Tetragonal Ca5Mg4Y from first principles

The starting structure is a calculated one from the Alexandria database (agm006035487).

The geometry is from r2SCAN (our DFT code, 500 eV cutoff) under symmetry constraints. Single-point runs followed with the hybrid HSE06 (our DFT code). Values from PBEsol (our DFT code) and the machine-learned potential PET-OMat-S follow a separate relaxation.

Computing times, on virtual CPUs of a shared AMD EPYC server
Method | k-points | One run
r2SCAN (our DFT code) | 9×9×2 | 64 s on 1 CPU
r2SCAN (VASP) | 9×9×2 | not given
PBEsol (our DFT code) | 9×9×2 | 42 s on 1 CPU
HSE06 (our DFT code) | 9×9×2 | 85 s on 8 CPUs
HSEsol (our DFT code) | 9×9×2 | 85 s on 8 CPUs
PET-OMat-S | n/a | under 1 s on 1 CPU
One run is the wall time to compute the 10-atom cell from scratch, at fixed geometry with those k-points, plus any analysis of its bands, orbitals and charges, which differs between methods.

HSE06 tends to make a metal's bands too wide and its moments too large, so a GGA is often nearer to measurement. The density of states is a broadened average over interpolated bands, and can be 20% or more from the value at the Fermi level itself.

The crystal is tetragonal (P4/mmm). Its primitive cell in POSCAR format:
Ca5Mg4Y
1.0
3.9088 0 0
0 3.9088 0
0 0 21.4061
Mg Ca Y
4 5 1
Direct
0.5 0.5 0.0934
0.5 0.5 0.9066
0.5 0.5 0.2859
0.5 0.5 0.7141
0 0 0
0 0 0.19
0 0 0.81
0 0 0.3802
0 0 0.6198
0.5 0.5 0.5

Property | r2SCAN | HSE06 | PBEsol | PET-OMat-S
Formation energy (eV/atom) | −0.021 | n/a | −0.026 | −0.019
Volume per atom (Å³) | 32.71 | n/a | 31.31 | 32.38
Bulk modulus (GPa) | n/a | n/a | 26 | 25
Density of states at E_F (states/eV per atom) | 1.03 | 0.83 | 1.18 | n/a
Shear modulus (GPa) | n/a | n/a | 12 | 12
Debye temperature from elasticity (K) | n/a | n/a | 252 | 258
Highest phonon at Γ (cm⁻¹) | n/a | n/a | 207 | 200

It has no band gap in r2SCAN. It has none in HSE06 or HSEsol either.

At 0 K, PBEsol finds no imaginary vibration at the zone centre.